Relaxed structures: LaIrAl6

In LaIrAl6, one Al atom in 24 (9-fold site) was replaced by Zn or Ge. All runs used one cell of 32 atoms, in which the atoms and the lattice relaxed.

Zn substituting for Al (9-fold site) in LaIrAl6 (P4/mmm), 1 in 24, relaxed in r2SCAN:
32
Lattice="0 8.5988 0 -8.566 0 0 4.283 -4.2994 8.4123" pbc="T T T"
La -4.283 0.009 0.017
La -4.283 4.29 0.017
Al -6.423 6.449 1.248
Al -2.143 6.449 1.248
Al -6.454 2.15 1.272
Al -2.112 2.15 1.272
Zn 0 2.15 2.762
Al -6.437 -0.001 2.858
Al -2.129 -0.001 2.858
Al -4.283 2.15 2.85
Al -6.437 4.301 2.858
Al -2.129 4.301 2.858
Al -4.283 6.449 2.853
Al 0 6.449 2.85
Ir -4.283 0.001 4.206
Ir 0 -0.04 4.232
Ir -4.283 4.298 4.206
Ir 0 4.339 4.232
Al 0 2.15 5.476
Al -4.283 -2.15 5.562
Al 0 -2.15 5.564
Al -2.144 -0.007 5.569
Al 2.144 -0.007 5.569
Al -4.283 2.15 5.561
Al -2.144 4.306 5.569
Al 2.144 4.306 5.569
Al -2.145 -2.15 7.18
Al 2.145 -2.15 7.18
Al -2.12 2.15 7.154
Al 2.12 2.15 7.154
La -4.283 0.009 8.396
La -4.283 4.29 8.396

Zn substituting for Al (9-fold site) in LaIrAl6 (P4/mmm), 1 in 24, relaxed in PBEsol:
32
Lattice="0 8.557 0 -8.5183 0 0 4.2591 -4.2785 8.3825" pbc="T T T"
La -4.259 0.01 0.014
La -4.259 4.269 0.014
Al -6.387 6.418 1.236
Al -2.131 6.418 1.236
Al -6.423 2.139 1.261
Al -2.095 2.139 1.261
Zn 0 2.139 2.75
Al -6.403 0.001 2.838
Al -2.116 0.001 2.838
Al -4.259 2.139 2.828
Al -6.403 4.278 2.838
Al -2.116 4.278 2.838
Al -4.259 6.418 2.834
Al 0 6.418 2.832
Ir -4.259 0.001 4.19
Ir 0 -0.037 4.216
Ir -4.259 4.277 4.19
Ir 0 4.315 4.216
Al -4.259 -2.139 5.55
Al -4.259 2.139 5.549
Al 0 2.139 5.463
Al 0 -2.139 5.556
Al -2.133 -0.008 5.558
Al 2.133 -0.008 5.558
Al -2.133 4.287 5.558
Al 2.133 4.287 5.558
Al -2.107 2.139 7.135
Al 2.107 2.139 7.135
Al -2.134 -2.139 7.162
Al 2.134 -2.139 7.162
La -4.259 0.01 8.37
La -4.259 4.269 8.37

Zn substituting for Al (9-fold site) in LaIrAl6 (P4/mmm), 1 in 24, relaxed in r2SCAN+SOC:
32
Lattice="0 8.5979 0 -8.5628 0 0 4.2814 -4.299 8.4153" pbc="T T T"
La -4.281 0.009 0.016
La -4.281 4.29 0.016
Al -6.421 6.448 1.248
Al -2.142 6.448 1.248
Al -6.452 2.149 1.272
Al -2.111 2.149 1.272
Zn 0 2.149 2.765
Al -6.435 -0.001 2.862
Al -2.128 -0.001 2.862
Al -4.281 2.149 2.854
Al -6.435 4.3 2.862
Al -2.128 4.3 2.862
Al -4.281 6.448 2.857
Al 0 6.448 2.854
Ir -4.281 0.001 4.208
Ir 0 -0.039 4.234
Ir -4.281 4.298 4.208
Ir 0 4.338 4.234
Al 0 2.149 5.476
Al -4.281 -2.149 5.561
Al 0 -2.149 5.564
Al -2.143 -0.007 5.569
Al 2.143 -0.007 5.569
Al -4.281 2.149 5.56
Al -2.143 4.306 5.569
Al 2.143 4.306 5.569
Al -2.144 -2.149 7.183
Al 2.144 -2.149 7.183
Al -2.12 2.149 7.157
Al 2.12 2.149 7.157
La -4.281 0.009 8.398
La -4.281 4.29 8.398

Zn substituting for Al (9-fold site) in LaIrAl6 (P4/mmm), 1 in 24, relaxed in HSE06:
32
Lattice="0 8.5906 0 -8.5583 0 0 4.2791 -4.2953 8.4101" pbc="T T T"
La -4.279 0.007 0.012
La -4.279 4.288 0.012
Al -6.418 6.443 1.245
Al -2.14 6.443 1.245
Al -6.439 2.148 1.263
Al -2.119 2.148 1.263
Zn 0 2.148 2.769
Al -6.434 0 2.86
Al -2.124 0 2.86
Al -4.279 2.148 2.851
Al -6.434 4.295 2.86
Al -2.124 4.295 2.86
Al -4.279 6.443 2.852
Al 0 6.443 2.855
Ir -4.279 0.001 4.204
Ir 0 -0.044 4.24
Ir -4.279 4.294 4.204
Ir 0 4.339 4.24
Al 0 2.148 5.478
Al -4.279 -2.148 5.555
Al 0 -2.148 5.564
Al -2.144 -0.006 5.565
Al 2.144 -0.006 5.565
Al -4.279 2.148 5.556
Al -2.144 4.302 5.565
Al 2.144 4.302 5.565
Al -2.144 -2.148 7.179
Al 2.144 -2.148 7.179
Al -2.12 2.148 7.156
Al 2.12 2.148 7.156
La -4.279 0.009 8.392
La -4.279 4.286 8.392

Ge substituting for Al (9-fold site) in LaIrAl6 (P4/mmm), 1 in 24, relaxed in r2SCAN:
32
Lattice="0 8.5977 0 -8.5717 0 0 4.2858 -4.2988 8.4091" pbc="T T T"
La -4.286 -0.001 0.036
La -4.286 4.3 0.036
Al -6.424 6.448 1.24
Al -2.147 6.448 1.24
Al -6.408 2.149 1.271
Al -2.164 2.149 1.271
Ge 0 2.149 2.744
Al 0 6.448 2.829
Al -6.39 -0.033 2.854
Al -2.182 -0.033 2.854
Al -4.286 2.149 2.898
Al -6.39 4.332 2.854
Al -2.182 4.332 2.854
Al -4.286 6.448 2.873
Ir 0 0.016 4.15
Ir 0 4.283 4.15
Ir -4.286 -0.003 4.237
Ir -4.286 4.302 4.237
Al 0 -2.149 5.517
Al 0 2.149 5.518
Al -4.286 -2.149 5.584
Al -2.122 -0.003 5.565
Al 2.122 -0.003 5.565
Al -4.286 2.149 5.591
Al -2.122 4.302 5.565
Al 2.122 4.302 5.565
Al -2.129 -2.149 7.168
Al 2.129 -2.149 7.168
Al -2.126 2.149 7.152
Al 2.126 2.149 7.152
La -4.286 0 8.402
La -4.286 4.299 8.402

Ge substituting for Al (9-fold site) in LaIrAl6 (P4/mmm), 1 in 24, relaxed in PBEsol:
32
Lattice="0 8.5468 0 -8.5295 0 0 4.2648 -4.2734 8.3855" pbc="T T T"
La -4.265 -0.002 0.034
La -4.265 4.276 0.034
Al -6.391 6.41 1.231
Al -2.138 6.41 1.231
Al -6.373 2.137 1.258
Al -2.157 2.137 1.258
Ge 0 2.137 2.724
Al -6.359 -0.029 2.835
Al -2.171 -0.029 2.835
Al -6.359 4.302 2.835
Al -2.171 4.302 2.835
Al 0 6.41 2.809
Al -4.265 2.137 2.882
Al -4.265 6.41 2.857
Ir 0 0.019 4.135
Ir 0 4.254 4.135
Ir -4.265 -0.003 4.228
Ir -4.265 4.277 4.228
Al 0 -2.137 5.508
Al 0 2.137 5.519
Al -4.265 -2.137 5.584
Al -2.11 -0.003 5.558
Al 2.11 -0.003 5.558
Al -4.265 2.137 5.589
Al -2.11 4.276 5.558
Al 2.11 4.276 5.558
Al -2.115 2.137 7.141
Al 2.115 2.137 7.141
Al -2.114 -2.137 7.154
Al 2.114 -2.137 7.154
La -4.265 -4.271 8.381
La -4.265 -0.003 8.381

Ge substituting for Al (9-fold site) in LaIrAl6 (P4/mmm), 1 in 24, relaxed in r2SCAN+SOC:
32
Lattice="0 8.5955 0 -8.5749 0 0 4.2874 -4.2978 8.4049" pbc="T T T"
La -4.287 -0.001 0.036
La -4.287 4.298 0.036
Al -6.426 6.447 1.24
Al -2.149 6.447 1.24
Al -6.411 2.149 1.271
Al -2.164 2.149 1.271
Ge 0 2.149 2.745
Al 0 6.447 2.828
Al -6.392 -0.033 2.855
Al -2.183 -0.033 2.855
Al -4.287 2.149 2.898
Al -6.392 4.331 2.855
Al -2.183 4.331 2.855
Al -4.287 6.447 2.874
Ir 0 0.016 4.147
Ir 0 4.282 4.147
Ir -4.287 -0.003 4.236
Ir -4.287 4.301 4.236
Al 0 -2.149 5.513
Al 0 2.149 5.514
Al -4.287 -2.149 5.581
Al -2.123 -0.003 5.56
Al 2.123 -0.003 5.56
Al -4.287 2.149 5.587
Al -2.123 4.301 5.56
Al 2.123 4.301 5.56
Al -2.126 2.149 7.148
Al 2.126 2.149 7.148
Al -2.129 -2.149 7.165
Al 2.129 -2.149 7.165
La -4.287 0.001 8.398
La -4.287 4.297 8.398

Ge substituting for Al (9-fold site) in LaIrAl6 (P4/mmm), 1 in 24, relaxed in HSE06:
32
Lattice="0 8.5998 0 -8.5617 0 0 4.2809 -4.2999 8.3899" pbc="T T T"
La -4.281 -0.001 0.041
La -4.281 4.301 0.041
Al -6.415 6.45 1.235
Al -2.147 6.45 1.235
Al -6.4 2.15 1.264
Al -2.162 2.15 1.264
Ge 0 2.15 2.747
Al -6.381 -0.032 2.85
Al -2.181 -0.032 2.85
Al -6.381 4.332 2.85
Al -2.181 4.332 2.85
Al 0 6.45 2.823
Al -4.281 2.15 2.9
Al -4.281 6.45 2.874
Ir 0 0.017 4.134
Ir 0 4.283 4.134
Ir -4.281 -0.003 4.23
Ir -4.281 4.303 4.23
Al 0 -2.15 5.495
Al -2.118 -0.003 5.55
Al 2.118 -0.003 5.55
Al 0 2.15 5.499
Al -2.118 4.303 5.55
Al 2.118 4.303 5.55
Al -4.281 -2.15 5.569
Al -4.281 2.15 5.578
Al -2.123 2.15 7.139
Al 2.123 2.15 7.139
Al -2.125 -2.15 7.154
Al 2.125 -2.15 7.154
La -4.281 0 8.381
La -4.281 4.3 8.381
